Relaxed structures: Zr2InC

In Zr2InC, one In atom in 8 was replaced by Cd or Sn. All runs used one cell of 32 atoms, in which the atoms and the lattice relaxed.

Zr2InC (P63/mmc), relaxed in r2SCAN+rVV10 (VASP):
{"group": "P6_3/mmc", "cell": {"a": 3.355, "c": 14.996}, "sites": [["C", "2a", 0, 0, 0], ["In", "2d", "1/3", "2/3", 0.75], ["Zr", "4f", "1/3", "2/3", 0.0827]]}

Cd substituting for In in Zr2InC (P63/mmc), 1 in 8, relaxed in PBEsol (VASP):
{"group": "P-6m2", "cell": {"a": 6.656, "c": 14.953}, "sites": [["C", "2i", "2/3", "1/3", 0.2497], ["C", "6n", 0.1667, 0.3335, 0.2501], ["Cd", "1a", 0, 0, 0], ["In", "1d", "1/3", "2/3", 0.5], ["In", "3j", 0.0022, 0.5011, 0], ["In", "3k", 0.3335, 0.1667, 0.5], ["Zr", "2g", 0, 0, 0.3327], ["Zr", "2h", "1/3", "2/3", 0.1676], ["Zr", "6n", 0.0001, 0.5001, 0.3326], ["Zr", "6n", 0.3326, 0.1663, 0.1676]]}

Sn substituting for In in Zr2InC (P63/mmc), 1 in 8, relaxed in PBEsol (VASP):
{"group": "P-6m2", "cell": {"a": 6.666, "c": 14.883}, "sites": [["C", "2i", "2/3", "1/3", 0.2497], ["C", "6n", 0.1665, 0.333, 0.2495], ["In", "1d", "1/3", "2/3", 0.5], ["In", "3j", 0.0014, 0.5007, 0], ["In", "3k", 0.3332, 0.1666, 0.5], ["Sn", "1a", 0, 0, 0], ["Zr", "2g", 0, 0, 0.332], ["Zr", "2h", "1/3", "2/3", 0.1673], ["Zr", "6n", 0.334, 0.167, 0.1667], ["Zr", "6n", 0.5001, 0.0001, 0.3321]]}

Sn substituting for In in Zr2InC (P63/mmc), 1 in 8, relaxed in r2SCAN+rVV10 (VASP):
{"group": "P-6m2", "cell": {"a": 6.716, "c": 14.948}, "sites": [["C", "2i", "2/3", "1/3", 0.2497], ["C", "6n", 0.1665, 0.3329, 0.2495], ["In", "1d", "1/3", "2/3", 0.5], ["In", "3j", 0.0018, 0.5009, 0], ["In", "3k", 0.3333, 0.1667, 0.5], ["Sn", "1a", 0, 0, 0], ["Zr", "2g", 0, 0, 0.332], ["Zr", "2h", "1/3", "2/3", 0.1671], ["Zr", "6n", 0.3342, 0.1671, 0.1665], ["Zr", "6n", 0.5, 0.0001, 0.3323]]}
